Relaxed structures: Fe14CoGa

In Fe14CoGa, every Ga atom was replaced by Cd, In or Pb. Each began in the structure of Fe14CoGa, and the atoms and the lattice relaxed within its symmetry.

Fe14CoPb (Cmmm), held on the lattice of Fe14CoGa, spin-polarized, relaxed in PBEsol (VASP):
{"group": "Cmmm", "cell": {"a": 5.643, "b": 7.927, "c": 7.927}, "sites": [["Co", "2c", 0, 0.5, 0.5], ["Fe", "2a", 0, 0, 0], ["Fe", "2b", 0, 0.5, 0], ["Fe", "4e", 0.25, 0.25, 0], ["Fe", "4f", 0.25, 0.25, 0.5], ["Fe", "8n", 0, 0.2494, 0.246], ["Fe", "8o", 0.2385, 0.5, 0.2376], ["Pb", "2d", 0, 0, 0.5]]}
